Crystal record: La2CoRuO6 (P21/c)

The starting structure is Materials Project mp-1211319.

VASP relaxed the atoms and the lattice in PBE+U, with PBE PAW potentials (O, Co, Ru_pv, La), a 520 eV cutoff, Gaussian smearing of 0.05 eV, U = 3.32 eV on Co d and 5×4×3 k-points along the computed cell's own vectors. r2SCAN was run once at that geometry, with no U, from the same starting spins. The spins are collinear and spin–orbit coupling is left out, so no moment has an orbital part. An atom's moment is the part within a sphere round it, so the atoms' moments needn't add up to the cell's. In a test, such moments on V to Ni lay typically 0.2 to 0.4 μB from measured ordered moments. In a test, a search of spin orders like the one below ended with antiparallel spins for three in four known antiferromagnets, and with parallel ones for seven in eight ferromagnets.

Computing times, on virtual CPUs of a shared Intel Xeon server
Method | k-points | Work | Runs | Total CPU time
PBE+U (VASP) | 5×4×3 | 1 cell of 20 atoms, relaxed | 10 | 13 h
r2SCAN (VASP) | 5×4×3 | 1 cell of 20 atoms, fixed geometry | 1 | 9.4 h
A total includes any relaxation, mostly from another method's geometry, and further runs for band edges, spin states, other properties or references, whose cells and meshes can differ.

In a metal, r2SCAN tends to overstate moments. The PBE+U formation energy is against the pure elements, each relaxed by the same method but with no U on Co. It includes the fitted corrections of Wang et al. (2021) that the Materials Project uses: −0.687 eV for each O and −1.638 eV for each Co. In a test on known compounds, such values lay typically 0.05 eV per atom from measured enthalpies, and over 0.18 in one case of ten. It doesn't show whether the crystal is stable against other compounds.

The crystal is monoclinic (P21/c). Its 20-atom cell in fractional coordinates:
a, b, c = 5.59, 5.75, 9.654 Å; α, β, γ = 90°, 125.19°, 90°
O 0.2514 0.8052 0.9561
O 0.7486 0.1948 0.0439
O 0.7486 0.3052 0.5439
O 0.2514 0.6948 0.4561
O 0.1441 0.289 0.9487
O 0.8559 0.711 0.0513
O 0.8559 0.789 0.5513
O 0.1441 0.211 0.4487
O 0.6618 0.9794 0.7525
O 0.3382 0.0206 0.2475
O 0.3382 0.4794 0.7475
O 0.6618 0.5206 0.2525
Co 0.5 0.5 0
Co 0.5 0 0.5
Ru 0 0 0
Ru 0 0.5 0.5
La 0.7642 0.5576 0.7516
La 0.2358 0.4424 0.2484
La 0.2358 0.0576 0.7484
La 0.7642 0.9424 0.2516

Spin moments in μB, in the same order of atoms:
PBE+U: −0.05 −0.05 −0.05 −0.05 −0.04 −0.04 −0.04 −0.04 −0.03 −0.03 −0.03 −0.03 2.64 2.64 −1.30 −1.30 −0.01 −0.01 −0.01 −0.01
r2SCAN: −0.03 −0.03 −0.03 −0.03 −0.02 −0.02 −0.02 −0.02 −0.01 −0.01 −0.01 −0.01 2.58 2.58 −1.38 −1.38 −0.01 −0.01 −0.01 −0.01

Property | Method and value
Net spin moment of the 20-atom cell | PBE+U gives 2.00 μB, r2SCAN gives 2.00 μB
Formation energy | PBE+U gives −2.676 eV/atom
Volume | PBE+U gives 12.68 Å³ per atom

In PBE+U the state given has antiparallel spins that don't cancel, and no gap or one of under 0.1 eV. Its spins started with sizes of 4 μB on Co and 2 μB on Ru. The crystal was first relaxed from a start with parallel spins, and two other patterns of signs were then tried at that geometry. The lower lay 239 meV per atom of Co or Ru below the first state, so it was relaxed in its turn and is the one given. The first had parallel spins, with a net moment of 10.00 μB for this cell. An order that wasn't tried may lie lower. The relaxation kept the symmetry of the atoms and their starting spins. Any distortions of under 0.02 Å were then averaged out.